Relaxed structures: Cd4S3Te

A uniaxial stress strained Cd4S3Te along [100]. Positive strain is tensile. Indices refer to the conventional cell of the ordered crystal (Cm). On the hexagonal axes of the simpler crystal in which S and Te aren't told apart, [100] is of the type <10-12>. The atoms and the rest of the lattice relaxed, so that the only stress is the imposed one.

Cd4S3Te (Cm), relaxed in PBEsol+D3(BJ) (VASP):
{"group": "Cm", "cell": {"a": 15.493, "b": 4.207, "c": 7.234, "beta": 117.66}, "sites": [["Cd", "2a", 0.0034, 0.5, 0.1875], ["Cd", "2a", 0.2483, 0, 0.5902], ["Cd", "2a", 0.2644, 0.5, 0.0913], ["Cd", "2a", 0.4819, 0.5, 0.63], ["S", "2a", 0.0629, 0, 0.3995], ["S", "2a", 0.3008, 0.5, 0.4711], ["S", "2a", 0.3197, 0, 0.9857], ["Te", "2a", 0.0647, 0.5, 0.8907]]}

Cd4S3Te (Cm), relaxed in N12 (VASP):
{"group": "Cm", "cell": {"a": 15.692, "b": 4.25, "c": 7.342, "beta": 117.86}, "sites": [["Cd", "2a", 0.0004, 0.5, 0.1856], ["Cd", "2a", 0.2483, 0, 0.5855], ["Cd", "2a", 0.2637, 0.5, 0.0917], ["Cd", "2a", 0.4857, 0.5, 0.6349], ["S", "2a", 0.0621, 0, 0.3984], ["S", "2a", 0.3042, 0.5, 0.4728], ["S", "2a", 0.3172, 0, 0.9819], ["Te", "2a", 0.0643, 0.5, 0.8952]]}

Cd4S3Te (Cm), relaxed in HSEsol+SOC (our DFT code):
{"group": "Cm", "cell": {"a": 15.61, "b": 4.235, "c": 7.308, "beta": 117.8}, "sites": [["Cd", "2a", 0.0154, 0, 0.3677], ["Cd", "2a", 0.2364, 0, 0.9082], ["Cd", "2a", 0.2512, 0.5, 0.412], ["Cd", "2a", 0.4986, 0, 0.8135], ["S", "2a", 0.1821, 0.5, 0.0163], ["S", "2a", 0.1969, 0, 0.5276], ["S", "2a", 0.4374, 0.5, 0.6016], ["Te", "2a", 0.436, 0, 0.107]]}

Cd4S3Te (Cm), -0.5% uniaxial strain along [100], relaxed in HSE06 (our DFT code):
{"group": "Cm", "cell": {"a": 15.728, "b": 4.295, "c": 7.404, "beta": 117.57}, "sites": [["Cd", "2a", 0.0013, 0.5, 0.1864], ["Cd", "2a", 0.249, 0, 0.5883], ["Cd", "2a", 0.2635, 0.5, 0.0923], ["Cd", "2a", 0.4854, 0.5, 0.6337], ["S", "2a", 0.0623, 0, 0.3972], ["S", "2a", 0.3035, 0.5, 0.4724], ["S", "2a", 0.3175, 0, 0.9834], ["Te", "2a", 0.0636, 0.5, 0.8924]]}

Cd4S3Te (Cm), -0.5% uniaxial strain along [100], relaxed in PBEsol (our DFT code):
{"group": "Cm", "cell": {"a": 15.562, "b": 4.251, "c": 7.313, "beta": 117.52}, "sites": [["Cd", "2a", 0.0021, 0.5, 0.187], ["Cd", "2a", 0.2489, 0, 0.5896], ["Cd", "2a", 0.264, 0.5, 0.0926], ["Cd", "2a", 0.484, 0.5, 0.6316], ["S", "2a", 0.0626, 0, 0.3975], ["S", "2a", 0.3023, 0.5, 0.4722], ["S", "2a", 0.3183, 0, 0.9845], ["Te", "2a", 0.0639, 0.5, 0.8911]]}

Cd4S3Te (Cm), -0.5% uniaxial strain along [100], relaxed in r2SCAN (our DFT code):
{"group": "Cm", "cell": {"a": 15.7, "b": 4.296, "c": 7.382, "beta": 117.5}, "sites": [["Cd", "2a", 0.0158, 0, 0.3681], ["Cd", "2a", 0.2359, 0, 0.907], ["Cd", "2a", 0.2513, 0.5, 0.4103], ["Cd", "2a", 0.4978, 0, 0.8134], ["S", "2a", 0.1818, 0.5, 0.0152], ["S", "2a", 0.1976, 0, 0.5273], ["S", "2a", 0.4377, 0.5, 0.6033], ["Te", "2a", 0.4361, 0, 0.1095]]}

Cd4S3Te (Cm), -0.5% uniaxial strain along [100], relaxed in N12 (VASP):
{"group": "Cm", "cell": {"a": 15.612, "b": 4.257, "c": 7.34, "beta": 117.6}, "sites": [["Cd", "2a", 0.0006, 0.5, 0.1859], ["Cd", "2a", 0.2484, 0, 0.5862], ["Cd", "2a", 0.264, 0.5, 0.0924], ["Cd", "2a", 0.4858, 0.5, 0.6353], ["S", "2a", 0.062, 0, 0.3975], ["S", "2a", 0.3039, 0.5, 0.4726], ["S", "2a", 0.3171, 0, 0.9818], ["Te", "2a", 0.0642, 0.5, 0.8942]]}

Cd4S3Te (Cm), -0.5% uniaxial strain along [100], relaxed in r2SCAN+rVV10 (our DFT code):
{"group": "Cm", "cell": {"a": 15.616, "b": 4.276, "c": 7.333, "beta": 117.4}, "sites": [["Cd", "2a", 0.0171, 0, 0.3693], ["Cd", "2a", 0.2353, 0, 0.9065], ["Cd", "2a", 0.2518, 0.5, 0.4092], ["Cd", "2a", 0.4969, 0, 0.8133], ["S", "2a", 0.181, 0.5, 0.0141], ["S", "2a", 0.1986, 0, 0.5274], ["S", "2a", 0.4378, 0.5, 0.6034], ["Te", "2a", 0.4356, 0, 0.1109]]}

Cd4S3Te (Cm), -0.5% uniaxial strain along [100], relaxed in HSEsol+SOC (our DFT code):
{"group": "Cm", "cell": {"a": 15.533, "b": 4.242, "c": 7.305, "beta": 117.54}, "sites": [["Cd", "2a", 0.0017, 0.5, 0.1868], ["Cd", "2a", 0.2489, 0, 0.589], ["Cd", "2a", 0.2639, 0.5, 0.0926], ["Cd", "2a", 0.4846, 0.5, 0.6325], ["S", "2a", 0.0624, 0, 0.3973], ["S", "2a", 0.3028, 0.5, 0.4723], ["S", "2a", 0.3179, 0, 0.9839], ["Te", "2a", 0.0638, 0.5, 0.8917]]}

Cd4S3Te (Cm), -0.5% uniaxial strain along [100], relaxed in LDA (CP2K):
{"group": "Cm", "cell": {"a": 15.505, "b": 4.231, "c": 7.272, "beta": 117.46}, "sites": [["Cd", "2a", 0.002, 0.5, 0.1861], ["Cd", "2a", 0.2485, 0, 0.5895], ["Cd", "2a", 0.2636, 0.5, 0.0924], ["Cd", "2a", 0.4842, 0.5, 0.6323], ["S", "2a", 0.0626, 0, 0.3974], ["S", "2a", 0.3025, 0.5, 0.4726], ["S", "2a", 0.3184, 0, 0.9848], ["Te", "2a", 0.0642, 0.5, 0.891]]}

Cd4S3Te (Cm), -1% uniaxial strain along [100], relaxed in HSE06 (our DFT code):
{"group": "Cm", "cell": {"a": 15.649, "b": 4.302, "c": 7.4, "beta": 117.32}, "sites": [["Cd", "2a", 0.0016, 0.5, 0.1866], ["Cd", "2a", 0.2491, 0, 0.5891], ["Cd", "2a", 0.2638, 0.5, 0.0931], ["Cd", "2a", 0.4854, 0.5, 0.6339], ["S", "2a", 0.0621, 0, 0.3962], ["S", "2a", 0.3031, 0.5, 0.4724], ["S", "2a", 0.3174, 0, 0.9835], ["Te", "2a", 0.0635, 0.5, 0.8911]]}

Cd4S3Te (Cm), -1% uniaxial strain along [100], relaxed in PBEsol (our DFT code):
{"group": "Cm", "cell": {"a": 15.484, "b": 4.258, "c": 7.309, "beta": 117.25}, "sites": [["Cd", "2a", 0.0024, 0.5, 0.1871], ["Cd", "2a", 0.2489, 0, 0.5907], ["Cd", "2a", 0.2643, 0.5, 0.0935], ["Cd", "2a", 0.4839, 0.5, 0.6318], ["S", "2a", 0.0624, 0, 0.3963], ["S", "2a", 0.3019, 0.5, 0.4722], ["S", "2a", 0.3182, 0, 0.9847], ["Te", "2a", 0.0638, 0.5, 0.8897]]}

Cd4S3Te (Cm), -1% uniaxial strain along [100], relaxed in r2SCAN (our DFT code):
{"group": "Cm", "cell": {"a": 15.621, "b": 4.303, "c": 7.377, "beta": 117.22}, "sites": [["Cd", "2a", 0.0159, 0, 0.3679], ["Cd", "2a", 0.2355, 0, 0.9061], ["Cd", "2a", 0.2513, 0.5, 0.4093], ["Cd", "2a", 0.4974, 0, 0.8132], ["S", "2a", 0.1818, 0.5, 0.0149], ["S", "2a", 0.198, 0, 0.5273], ["S", "2a", 0.4379, 0.5, 0.6044], ["Te", "2a", 0.4361, 0, 0.1109]]}

Cd4S3Te (Cm), -1% uniaxial strain along [100], relaxed in N12 (VASP):
{"group": "Cm", "cell": {"a": 15.534, "b": 4.263, "c": 7.337, "beta": 117.34}, "sites": [["Cd", "2a", 0.0141, 0, 0.3643], ["Cd", "2a", 0.2358, 0, 0.907], ["Cd", "2a", 0.2514, 0.5, 0.4131], ["Cd", "2a", 0.4992, 0, 0.8137], ["S", "2a", 0.183, 0.5, 0.0182], ["S", "2a", 0.1964, 0, 0.5275], ["S", "2a", 0.4382, 0.5, 0.6034], ["Te", "2a", 0.436, 0, 0.1069]]}

Cd4S3Te (Cm), -1% uniaxial strain along [100], relaxed in r2SCAN+rVV10 (our DFT code):
{"group": "Cm", "cell": {"a": 15.537, "b": 4.284, "c": 7.327, "beta": 117.11}, "sites": [["Cd", "2a", 0.0035, 0.5, 0.1867], ["Cd", "2a", 0.2482, 0, 0.5919], ["Cd", "2a", 0.2651, 0.5, 0.0945], ["Cd", "2a", 0.4828, 0.5, 0.631], ["S", "2a", 0.062, 0, 0.3953], ["S", "2a", 0.3009, 0.5, 0.4728], ["S", "2a", 0.319, 0, 0.9862], ["Te", "2a", 0.0644, 0.5, 0.8876]]}

Cd4S3Te (Cm), -1% uniaxial strain along [100], relaxed in HSEsol+SOC (our DFT code):
{"group": "Cm", "cell": {"a": 15.455, "b": 4.249, "c": 7.301, "beta": 117.27}, "sites": [["Cd", "2a", 0.0021, 0.5, 0.187], ["Cd", "2a", 0.2489, 0, 0.59], ["Cd", "2a", 0.2642, 0.5, 0.0934], ["Cd", "2a", 0.4845, 0.5, 0.6328], ["S", "2a", 0.0622, 0, 0.3962], ["S", "2a", 0.3024, 0.5, 0.4722], ["S", "2a", 0.3179, 0, 0.9841], ["Te", "2a", 0.0637, 0.5, 0.8903]]}

Cd4S3Te (Cm), -1% uniaxial strain along [100], relaxed in LDA (CP2K):
{"group": "Cm", "cell": {"a": 15.427, "b": 4.238, "c": 7.268, "beta": 117.18}, "sites": [["Cd", "2a", 0.0024, 0.5, 0.1862], ["Cd", "2a", 0.2486, 0, 0.5905], ["Cd", "2a", 0.2639, 0.5, 0.0932], ["Cd", "2a", 0.4841, 0.5, 0.6324], ["S", "2a", 0.0624, 0, 0.3963], ["S", "2a", 0.3021, 0.5, 0.4726], ["S", "2a", 0.3183, 0, 0.9851], ["Te", "2a", 0.0641, 0.5, 0.8896]]}

Cd4S3Te (Cm), -1.5% uniaxial strain along [100], relaxed in HSE06 (our DFT code):
{"group": "Cm", "cell": {"a": 15.57, "b": 4.309, "c": 7.396, "beta": 117.05}, "sites": [["Cd", "2a", 0.0019, 0.5, 0.1869], ["Cd", "2a", 0.2491, 0, 0.59], ["Cd", "2a", 0.2641, 0.5, 0.0939], ["Cd", "2a", 0.4854, 0.5, 0.6342], ["S", "2a", 0.0619, 0, 0.3952], ["S", "2a", 0.3027, 0.5, 0.4724], ["S", "2a", 0.3174, 0, 0.9837], ["Te", "2a", 0.0634, 0.5, 0.8898]]}

Cd4S3Te (Cm), -1.5% uniaxial strain along [100], relaxed in PBEsol (our DFT code):
{"group": "Cm", "cell": {"a": 15.406, "b": 4.266, "c": 7.304, "beta": 116.97}, "sites": [["Cd", "2a", 0.0028, 0.5, 0.1873], ["Cd", "2a", 0.249, 0, 0.5918], ["Cd", "2a", 0.2646, 0.5, 0.0944], ["Cd", "2a", 0.4839, 0.5, 0.6319], ["S", "2a", 0.0622, 0, 0.3951], ["S", "2a", 0.3015, 0.5, 0.4723], ["S", "2a", 0.3182, 0, 0.985], ["Te", "2a", 0.0637, 0.5, 0.8882]]}

Cd4S3Te (Cm), -1.5% uniaxial strain along [100], relaxed in r2SCAN (our DFT code):
{"group": "Cm", "cell": {"a": 15.542, "b": 4.311, "c": 7.372, "beta": 116.95}, "sites": [["Cd", "2a", 0.0029, 0.5, 0.1869], ["Cd", "2a", 0.2487, 0, 0.5918], ["Cd", "2a", 0.2648, 0.5, 0.0948], ["Cd", "2a", 0.4841, 0.5, 0.6323], ["S", "2a", 0.0619, 0, 0.3944], ["S", "2a", 0.3016, 0.5, 0.4728], ["S", "2a", 0.3182, 0, 0.9854], ["Te", "2a", 0.0638, 0.5, 0.8876]]}

Cd4S3Te (Cm), -1.5% uniaxial strain along [100], relaxed in PBEsol+D3(BJ) (VASP):
{"group": "Cm", "cell": {"a": 15.263, "b": 4.23, "c": 7.217, "beta": 116.78}, "sites": [["Cd", "2a", 0.0047, 0.5, 0.1872], ["Cd", "2a", 0.2482, 0, 0.5942], ["Cd", "2a", 0.2656, 0.5, 0.095], ["Cd", "2a", 0.4814, 0.5, 0.6301], ["S", "2a", 0.0621, 0, 0.3951], ["S", "2a", 0.2993, 0.5, 0.472], ["S", "2a", 0.3198, 0, 0.9872], ["Te", "2a", 0.0647, 0.5, 0.8853]]}

Cd4S3Te (Cm), -1.5% uniaxial strain along [100], relaxed in N12 (VASP):
{"group": "Cm", "cell": {"a": 15.455, "b": 4.27, "c": 7.333, "beta": 117.08}, "sites": [["Cd", "2a", 0.001, 0.5, 0.1866], ["Cd", "2a", 0.2487, 0, 0.5877], ["Cd", "2a", 0.2644, 0.5, 0.0937], ["Cd", "2a", 0.4861, 0.5, 0.6361], ["S", "2a", 0.0617, 0, 0.3955], ["S", "2a", 0.3034, 0.5, 0.4725], ["S", "2a", 0.3169, 0, 0.9818], ["Te", "2a", 0.0639, 0.5, 0.892]]}

Cd4S3Te (Cm), -1.5% uniaxial strain along [100], relaxed in r2SCAN+rVV10 (our DFT code):
{"group": "Cm", "cell": {"a": 15.459, "b": 4.292, "c": 7.321, "beta": 116.81}, "sites": [["Cd", "2a", 0.0173, 0, 0.3688], ["Cd", "2a", 0.2344, 0, 0.9043], ["Cd", "2a", 0.2519, 0.5, 0.4069], ["Cd", "2a", 0.4961, 0, 0.8133], ["S", "2a", 0.1809, 0.5, 0.0134], ["S", "2a", 0.1996, 0, 0.527], ["S", "2a", 0.4383, 0.5, 0.6061], ["Te", "2a", 0.4355, 0, 0.1141]]}

Cd4S3Te (Cm), -1.5% uniaxial strain along [100], relaxed in HSEsol+SOC (our DFT code):
{"group": "Cm", "cell": {"a": 15.377, "b": 4.256, "c": 7.296, "beta": 117.0}, "sites": [["Cd", "2a", 0.0024, 0.5, 0.1872], ["Cd", "2a", 0.249, 0, 0.591], ["Cd", "2a", 0.2645, 0.5, 0.0942], ["Cd", "2a", 0.4845, 0.5, 0.633], ["S", "2a", 0.0621, 0, 0.3951], ["S", "2a", 0.302, 0.5, 0.4723], ["S", "2a", 0.3179, 0, 0.9843], ["Te", "2a", 0.0637, 0.5, 0.8889]]}

Cd4S3Te (Cm), -1.5% uniaxial strain along [100], relaxed in LDA (CP2K):
{"group": "Cm", "cell": {"a": 15.349, "b": 4.245, "c": 7.264, "beta": 116.9}, "sites": [["Cd", "2a", 0.0027, 0.5, 0.1864], ["Cd", "2a", 0.2487, 0, 0.5916], ["Cd", "2a", 0.2642, 0.5, 0.0941], ["Cd", "2a", 0.484, 0.5, 0.6326], ["S", "2a", 0.0623, 0, 0.3951], ["S", "2a", 0.3017, 0.5, 0.4727], ["S", "2a", 0.3183, 0, 0.9854], ["Te", "2a", 0.064, 0.5, 0.8881]]}

Cd4S3Te (Cm), -1.5% uniaxial strain along [100], other dimensions held, relaxed in HSE06 (our DFT code):
{"group": "Cm", "cell": {"a": 15.57, "b": 4.288, "c": 7.383, "beta": 117.47}, "sites": [["Cd", "2a", 0.0021, 0.5, 0.1871], ["Cd", "2a", 0.2493, 0, 0.5898], ["Cd", "2a", 0.2642, 0.5, 0.0933], ["Cd", "2a", 0.4851, 0.5, 0.6334], ["S", "2a", 0.062, 0, 0.3964], ["S", "2a", 0.3024, 0.5, 0.4717], ["S", "2a", 0.3175, 0, 0.9835], ["Te", "2a", 0.0633, 0.5, 0.8908]]}

Cd4S3Te (Cm), -1.5% uniaxial strain along [100], other dimensions held, relaxed in PBEsol (our DFT code):
{"group": "Cm", "cell": {"a": 15.406, "b": 4.244, "c": 7.293, "beta": 117.43}, "sites": [["Cd", "2a", 0.0032, 0.5, 0.1877], ["Cd", "2a", 0.2492, 0, 0.5916], ["Cd", "2a", 0.2648, 0.5, 0.0936], ["Cd", "2a", 0.4834, 0.5, 0.631], ["S", "2a", 0.0623, 0, 0.3967], ["S", "2a", 0.3009, 0.5, 0.4713], ["S", "2a", 0.3184, 0, 0.9849], ["Te", "2a", 0.0637, 0.5, 0.8892]]}

Cd4S3Te (Cm), -1.5% uniaxial strain along [100], other dimensions held, relaxed in r2SCAN (our DFT code):
{"group": "Cm", "cell": {"a": 15.542, "b": 4.289, "c": 7.362, "beta": 117.41}, "sites": [["Cd", "2a", 0.0033, 0.5, 0.1872], ["Cd", "2a", 0.249, 0, 0.5916], ["Cd", "2a", 0.2649, 0.5, 0.0941], ["Cd", "2a", 0.4837, 0.5, 0.6314], ["S", "2a", 0.062, 0, 0.3958], ["S", "2a", 0.3011, 0.5, 0.4719], ["S", "2a", 0.3183, 0, 0.9852], ["Te", "2a", 0.0637, 0.5, 0.8887]]}

Cd4S3Te (Cm), -1.5% uniaxial strain along [100], other dimensions held, relaxed in N12 (VASP):
{"group": "Cm", "cell": {"a": 15.455, "b": 4.25, "c": 7.319, "beta": 117.5}, "sites": [["Cd", "2a", 0.0011, 0.5, 0.1868], ["Cd", "2a", 0.2488, 0, 0.5872], ["Cd", "2a", 0.2646, 0.5, 0.0931], ["Cd", "2a", 0.4858, 0.5, 0.6355], ["S", "2a", 0.0618, 0, 0.3967], ["S", "2a", 0.3031, 0.5, 0.472], ["S", "2a", 0.3169, 0, 0.9815], ["Te", "2a", 0.0639, 0.5, 0.8932]]}

Cd4S3Te (Cm), -1.5% uniaxial strain along [100], other dimensions held, relaxed in r2SCAN+rVV10 (our DFT code):
{"group": "Cm", "cell": {"a": 15.459, "b": 4.268, "c": 7.315, "beta": 117.33}, "sites": [["Cd", "2a", 0.0177, 0, 0.37], ["Cd", "2a", 0.2343, 0, 0.9052], ["Cd", "2a", 0.2515, 0.5, 0.407], ["Cd", "2a", 0.4956, 0, 0.8128], ["S", "2a", 0.1808, 0.5, 0.0135], ["S", "2a", 0.2001, 0, 0.5283], ["S", "2a", 0.4382, 0.5, 0.6043], ["Te", "2a", 0.4357, 0, 0.113]]}

Cd4S3Te (Cm), -1.5% uniaxial strain along [100], other dimensions held, relaxed in HSEsol+SOC (our DFT code):
{"group": "Cm", "cell": {"a": 15.377, "b": 4.236, "c": 7.285, "beta": 117.44}, "sites": [["Cd", "2a", 0.0027, 0.5, 0.1875], ["Cd", "2a", 0.2492, 0, 0.5907], ["Cd", "2a", 0.2646, 0.5, 0.0935], ["Cd", "2a", 0.4842, 0.5, 0.6321], ["S", "2a", 0.0621, 0, 0.3965], ["S", "2a", 0.3015, 0.5, 0.4715], ["S", "2a", 0.318, 0, 0.9842], ["Te", "2a", 0.0636, 0.5, 0.89]]}

Cd4S3Te (Cm), -1.5% uniaxial strain along [100], other dimensions held, relaxed in LDA (CP2K):
{"group": "Cm", "cell": {"a": 15.349, "b": 4.224, "c": 7.252, "beta": 117.38}, "sites": [["Cd", "2a", 0.0164, 0, 0.3684], ["Cd", "2a", 0.2356, 0, 0.9066], ["Cd", "2a", 0.2511, 0.5, 0.4085], ["Cd", "2a", 0.4968, 0, 0.8133], ["S", "2a", 0.1814, 0.5, 0.0146], ["S", "2a", 0.1988, 0, 0.5282], ["S", "2a", 0.4377, 0.5, 0.6034], ["Te", "2a", 0.4361, 0, 0.1109]]}
